Ag2SiF6 (Fm-3m)

Ag2SiF6 was built from K2SiF6 (Fm-3m) by replacing K by Ag.

Method
Structure relaxed by PBEsol in the program VASP. Also run on that structure: G0W0@PBE (VASP). Relaxed separately: the machine-learned potential SevenNet-0 and MS2 (GPAW).

Computing times, on virtual CPUs of a shared server
Method | k-points | One run
PBEsol (VASP) | 6×6×6 | not given
MS2 (GPAW) | 6×6×6 | 98 s on 2 CPUs
HSE06@PBE (GPAW) | 3×3×3 | 1.7 min on 2 CPUs
G0W0@PBE (VASP) | 3×3×3 | not given
SevenNet-0 | n/a | under 1 s on 1 CPU
One run is the wall time to compute the 9-atom cell from scratch, at fixed geometry with those k-points, plus any analysis of its bands, orbitals and charges, which differs between methods.

A machine-learned potential finds that this structure, once disturbed, distorts and gains at least 22 meV per atom. The G0W0@PBE k-mesh misses a band edge, which was reached by a step of 0.11 eV along the PBEsol bands.

Structure
Cubic, Fm-3m (No. 225), with a = 7.631 Å
F 24e (0, 0, 0.224)
Si 4a (0, 0, 0)
Ag 8c (1/4, 1/4, 1/4)

Si has 6 F at 1.71 Å.

Stability
At 0 K, PBEsol finds it unstable, with imaginary vibration at the zone centre (down to 91i cm⁻¹).

Properties
Property | Method and value
Band gap (eV) | PBEsol gives 2.15, G0W0@PBE gives 5.53, MS2 gives 2.45
Formation energy (eV/atom) | PBEsol gives −2.173, SevenNet-0 gives −2.157, MS2 gives −2.025
Volume per atom (Å³) | PBEsol gives 12.34, SevenNet-0 gives 13.64, MS2 gives 12.64
Mean static permittivity | PBEsol gives 10.1
Bulk modulus (GPa) | PBEsol gives 45, SevenNet-0 gives 24
Harmonic-mean electron mass (m_e) | PBEsol gives 0.472, MS2 gives 0.488
Long-wavelength refractive index | PBEsol gives 1.64
Shear modulus (GPa) | PBEsol gives 9, SevenNet-0 gives 6

In PBEsol the gap is indirect; the valence edge is mainly Ag d; the conduction edge is mainly Ag s.